Relaxed structures: MgCd4S5

Films of MgCd4S5 with (100) faces were cut to different thicknesses. Each has the bulk's composition, and bare surfaces. Indices refer to the conventional cell of the ordered crystal (I-4m2). On the cubic axes of the simpler crystal in which Mg and Cd aren't told apart, (100) is of the type {110}. The in-plane lattice was held at the bulk's, and all atoms relaxed.

MgCd4S5 (I-4m2), relaxed in HSE06:
{"group": "I-4m2", "cell": {"a": 4.135, "c": 29.133}, "sites": [["Cd", "4e", 0, 0, 0.199], ["Cd", "4e", 0, 0, 0.403], ["Mg", "2a", 0, 0, 0], ["S", "2d", 0, 0.5, 0.75], ["S", "4f", 0, 0.5, 0.1481], ["S", "4f", 0, 0.5, 0.5459]]}

The (100) surface of MgCd4S5 (I-4m2), 4.1 Å film, relaxed in HSE06:
20
Lattice="4.1347 0 0 0 29.1309 0 0 0 15.0503" pbc="T T F"
S 0 4.107 6.295
S 0 9.992 6.342
S 0 15.742 6.342
S 0 21.598 6.32
S 0 27.591 6.432
Cd 2.067 3.063 7.143
Mg 2.067 14.826 7.087
Cd 2.067 8.948 7.191
Cd 2.067 20.556 7.172
Cd 2.067 26.515 7.222
Cd 0 11.949 7.829
Cd 0 5.99 7.879
Cd 0 17.629 7.907
Cd 0 23.514 7.86
Mg 0 0.261 7.963
S 2.067 13.025 8.618
S 2.067 1.176 8.709
S 2.067 7.033 8.73
S 2.067 24.557 8.708
S 2.067 18.672 8.755

The (100) surface of MgCd4S5 (I-4m2), 4.1 Å film, relaxed in PBEsol:
20
Lattice="4.1009 0 0 0 28.8371 0 0 0 15.0503" pbc="T T F"
S 0 4.034 6.287
S 0 9.913 6.344
S 0 15.58 6.295
S 0 21.372 6.336
S 0 27.312 6.376
Mg 2.05 14.681 7.115
Cd 2.05 3.027 7.191
Cd 2.05 8.874 7.208
Cd 2.05 20.345 7.215
Cd 2.05 26.259 7.206
Cd 0 5.926 7.835
Cd 0 11.84 7.845
Cd 0 23.293 7.842
Mg 0 0.262 7.936
Cd 0 17.445 7.86
S 2.05 6.953 8.715
S 2.05 12.894 8.674
S 2.05 24.331 8.707
S 2.05 1.161 8.755
S 2.05 18.453 8.763

The (100) surface of MgCd4S5 (I-4m2), 4.1 Å film, relaxed in r2SCAN:
20
Lattice="4.1287 0 0 0 29.1111 0 0 0 15.0503" pbc="T T F"
S 0 4.106 6.279
S 0 9.975 6.332
S 0 15.732 6.339
S 0 21.577 6.305
S 0 27.564 6.425
Mg 2.064 14.823 7.1
Cd 2.064 3.076 7.16
Cd 2.064 8.942 7.209
Cd 2.064 20.548 7.19
Cd 2.064 26.49 7.23
Cd 0 11.934 7.82
Cd 0 23.497 7.841
Mg 0 0.267 7.95
Cd 0 5.992 7.861
Cd 0 17.632 7.89
S 2.064 13.009 8.625
S 2.064 1.177 8.711
S 2.064 7.021 8.746
S 2.064 24.531 8.718
S 2.064 18.662 8.772

The (100) surface of MgCd4S5 (I-4m2), 6.2 Å film, relaxed in HSE06:
30
Lattice="4.1347 0 0 0 29.1309 0 0 0 17.1006" pbc="T T F"
S 0 4.334 6.362
S 0 10.251 6.356
S 0 15.83 6.375
S 0 21.762 6.362
S 0 27.738 6.45
Cd 2.067 3.092 6.827
Cd 2.067 9.012 6.823
Mg 2.067 14.739 6.783
Cd 2.067 20.519 6.826
Cd 2.067 26.481 6.863
S 2.067 1.253 8.55
Cd 0 5.656 8.55
S 2.067 7.18 8.55
Cd 0 11.573 8.55
S 2.067 13.08 8.55
Cd 0 17.161 8.55
S 2.067 18.685 8.55
Cd 0 23.085 8.55
S 2.067 24.609 8.55
Mg 0 29.012 8.55
Cd 2.067 26.481 10.238
Cd 2.067 3.092 10.274
Cd 2.067 9.012 10.278
Mg 2.067 14.739 10.317
Cd 2.067 20.519 10.275
S 0 4.334 10.738
S 0 10.251 10.745
S 0 15.83 10.725
S 0 21.762 10.738
S 0 27.738 10.651

The (100) surface of MgCd4S5 (I-4m2), 6.2 Å film, relaxed in PBEsol:
30
Lattice="4.1009 0 0 0 28.8371 0 0 0 17.1006" pbc="T T F"
S 0 4.319 6.355
S 0 10.16 6.351
S 0 15.706 6.359
S 0 21.544 6.355
S 0 27.443 6.441
Mg 2.05 14.597 6.798
Cd 2.05 3.098 6.879
Cd 2.05 8.94 6.876
Cd 2.05 20.319 6.877
Cd 2.05 26.207 6.918
S 2.05 1.244 8.55
Cd 0 5.583 8.55
S 2.05 7.092 8.55
Cd 0 11.429 8.55
S 2.05 12.922 8.55
Cd 0 16.959 8.55
S 2.05 18.471 8.55
Cd 0 22.808 8.55
S 2.05 24.317 8.55
Mg 0 28.697 8.55
Cd 2.05 3.098 10.222
Cd 2.05 8.94 10.225
Cd 2.05 20.319 10.224
Cd 2.05 26.207 10.183
Mg 2.05 14.597 10.303
S 0 4.319 10.746
S 0 10.16 10.749
S 0 15.706 10.742
S 0 21.544 10.745
S 0 27.443 10.66

The (100) surface of MgCd4S5 (I-4m2), 6.2 Å film, relaxed in r2SCAN:
30
Lattice="4.1287 0 0 0 29.1111 0 0 0 17.1006" pbc="T T F"
S 0 10.259 6.346
S 0 4.348 6.351
S 0 15.819 6.362
S 0 21.743 6.351
S 0 27.719 6.452
Cd 2.064 3.109 6.847
Cd 2.064 9.023 6.845
Mg 2.064 14.725 6.775
Cd 2.064 20.502 6.846
Cd 2.064 26.461 6.888
S 2.064 1.252 8.55
Cd 0 5.646 8.55
S 2.064 7.173 8.55
Cd 0 11.561 8.55
S 2.064 13.072 8.55
Cd 0 17.125 8.55
S 2.064 18.652 8.55
Cd 0 23.041 8.55
S 2.064 24.568 8.55
Mg 0 28.993 8.55
Cd 2.064 26.461 10.213
Cd 2.064 3.109 10.253
Cd 2.064 9.023 10.256
Mg 2.064 14.725 10.325
Cd 2.064 20.502 10.254
S 0 27.719 10.649
S 0 4.348 10.749
S 0 15.819 10.738
S 0 21.743 10.75
S 0 10.259 10.755

The (100) surface of MgCd4S5 (I-4m2), 8.2 Å film, relaxed in HSE06:
40
Lattice="4.1347 0 0 0 29.1309 0 0 0 19.1509" pbc="T T F"
S 0 4.318 6.295
S 0 21.754 6.275
S 0 10.238 6.376
S 0 15.802 6.388
S 0 27.757 6.355
Cd 2.067 3.127 6.906
Mg 2.067 14.766 6.945
Cd 2.067 20.583 6.918
Cd 2.067 26.559 6.908
Cd 2.067 9.046 6.991
Cd 0 23.206 8.321
Cd 0 5.712 8.38
Cd 0 17.291 8.402
Mg 0 29.072 8.386
Cd 0 11.625 8.472
S 2.067 1.274 8.568
S 2.067 7.187 8.647
S 2.067 18.77 8.626
S 2.067 24.68 8.552
S 2.067 13.11 8.695
S 0 4.205 10.525
S 0 21.752 10.504
S 0 27.675 10.456
S 0 10.115 10.598
S 0 15.84 10.582
Cd 2.067 2.725 10.748
Cd 2.067 26.191 10.679
Cd 2.067 8.64 10.83
Mg 2.067 14.507 10.765
Cd 2.067 20.278 10.771
Mg 0 0.201 12.206
Cd 0 6.018 12.233
Cd 0 11.993 12.243
Cd 0 17.693 12.245
Cd 0 23.611 12.16
S 2.067 1.236 12.763
S 2.067 13.191 12.796
S 2.067 24.803 12.775
S 2.067 7.188 12.876
S 2.067 18.883 12.856

The (100) surface of MgCd4S5 (I-4m2), 8.2 Å film, relaxed in PBEsol:
40
Lattice="4.1009 0 0 0 28.8371 0 0 0 19.1509" pbc="T T F"
S 0 4.277 6.301
S 0 21.549 6.282
S 0 10.127 6.372
S 0 15.683 6.364
S 0 27.455 6.359
Cd 2.05 3.124 6.984
Mg 2.05 14.641 6.974
Cd 2.05 20.408 6.983
Cd 2.05 26.289 6.984
Cd 2.05 8.968 7.052
Cd 0 22.954 8.336
Cd 0 5.641 8.383
Cd 0 17.12 8.388
Mg 0 28.764 8.391
Cd 0 11.488 8.462
S 2.05 1.265 8.608
S 2.05 18.58 8.642
S 2.05 24.408 8.59
S 2.05 7.097 8.663
S 2.05 12.954 8.697
S 0 4.161 10.509
S 0 15.683 10.543
S 0 21.515 10.488
S 0 27.372 10.454
S 0 9.989 10.561
Cd 2.05 25.906 10.688
Cd 2.05 2.702 10.763
Cd 2.05 8.535 10.815
Mg 2.05 14.346 10.76
Cd 2.05 20.06 10.767
Cd 0 23.386 12.099
Mg 0 0.222 12.177
Cd 0 5.99 12.168
Cd 0 11.87 12.167
Cd 0 17.542 12.167
S 2.05 1.264 12.787
S 2.05 13.036 12.792
S 2.05 18.696 12.849
S 2.05 24.546 12.779
S 2.05 7.13 12.869

The (100) surface of MgCd4S5 (I-4m2), 8.2 Å film, relaxed in r2SCAN:
40
Lattice="4.1287 0 0 0 29.1111 0 0 0 19.1509" pbc="T T F"
S 0 4.318 6.279
S 0 21.743 6.266
S 0 10.233 6.364
S 0 15.794 6.372
S 0 27.735 6.363
Cd 2.064 3.141 6.935
Mg 2.064 14.756 6.936
Cd 2.064 26.542 6.945
Cd 2.064 9.052 7.022
Cd 2.064 20.585 6.951
Cd 0 23.179 8.321
Cd 0 5.699 8.371
Cd 0 17.273 8.393
Mg 0 29.053 8.391
Cd 0 11.614 8.463
S 2.064 1.272 8.579
S 2.064 18.752 8.636
S 2.064 24.651 8.573
S 2.064 7.172 8.654
S 2.064 13.102 8.692
S 0 4.197 10.515
S 0 21.727 10.497
S 0 27.657 10.459
S 0 10.095 10.578
S 0 15.828 10.572
Cd 2.064 26.169 10.687
Cd 2.064 2.717 10.758
Cd 2.064 8.623 10.83
Mg 2.064 14.498 10.76
Cd 2.064 20.254 10.78
Cd 0 23.608 12.128
Mg 0 0.2 12.215
Cd 0 6.03 12.2
Cd 0 11.987 12.206
Cd 0 17.697 12.216
S 2.064 1.238 12.779
S 2.064 13.18 12.788
S 2.064 24.788 12.787
S 2.064 7.188 12.885
S 2.064 18.874 12.871
